Cubic BaSrZrPbO6 from first principles

BaSrZrPbO6 was derived from Ba2ZrPbO6 (Fm-3m; itself made from Ba2ZrSnO6 by substitution) by replacing 50% of the Ba by Sr in an ordered pattern.

How was it computed?
Structure relaxed by PBEsol in the program VASP. Also run on that structure: the hybrid HSE06@PBE (GPAW). Relaxed separately: the machine-learned potential MACE-MPA-0+D3(BJ).

Computing times, on virtual CPUs of a shared server
Method | k-points | One run
PBEsol (VASP) | 6×6×6 | not given
TASK (GPAW) | 6×6×6 | 11 min on 2 CPUs
HSE06@PBE (GPAW) | 3×3×3 | 2.4 min on 4 CPUs
MACE-MPA-0+D3(BJ) | n/a | under 1 s on 1 CPU
One run is the wall time to compute the 10-atom cell from scratch, at fixed geometry with those k-points, plus any analysis of its bands, orbitals and charges, which differs between methods.

A machine-learned potential finds that this structure, once disturbed, distorts and gains at least 29 meV per atom. The HSE06@PBE k-mesh misses a band edge, which was reached by a step of 0.52 eV along the PBEsol bands. Spin-orbit coupling is left out of the properties listed below, though the crystal holds Pb.

Where are the atoms?
data_BaSrZrPbO6
_symmetry_space_group_name_H-M 'F-43m'
_symmetry_Int_Tables_number 216
_cell_length_a 8.41
_cell_length_b 8.41
_cell_length_c 8.41
_cell_angle_alpha 90
_cell_angle_beta 90
_cell_angle_gamma 90
loop_
_atom_site_label
_atom_site_fract_x
_atom_site_fract_y
_atom_site_fract_z
O1 0 0 0.2454
Zr1 0 0 0
Sr1 0.25 0.25 0.25
Ba1 0.25 0.25 0.75
Pb1 0 0 0.5

What is known of its stability?
At 0 K, PBEsol finds it unstable, with imaginary vibration at the zone centre (down to 155i cm⁻¹).

What does the calculation predict?
Property | PBEsol | HSE06@PBE | MACE-MPA-0+D3(BJ)
Band gap (eV) | 2.45 | 4.20 | n/a
Formation energy (eV/atom) | −2.572 | n/a | −2.680
Volume per atom (Å³) | 14.87 | n/a | 15.29
Harmonic-mean electron mass (m_e) | 0.372 | n/a | n/a

In PBEsol the gap is indirect; the valence edge is mainly O p; the conduction edge is mainly Pb s, O p and Zr d.